Relaxed structures: AlBN2

In AlBN2, every N atom was replaced by P, As or Sb. Each began in the structure of AlBN2, and the atoms and the lattice relaxed within its symmetry.

AlBSb2 (C2/m), relaxed in rev-vdW-DF2 (VASP):
{"group": "C2/m", "cell": {"a": 13.635, "b": 3.964, "c": 7.126, "beta": 99.48}, "sites": [["Al", "4i", 0.1893, 0.5, 0.7261], ["B", "4i", 0.1523, 0, 0.217], ["Sb", "4i", 0.1057, 0, 0.5085], ["Sb", "4i", 0.1071, 0.5, 0.0489]]}
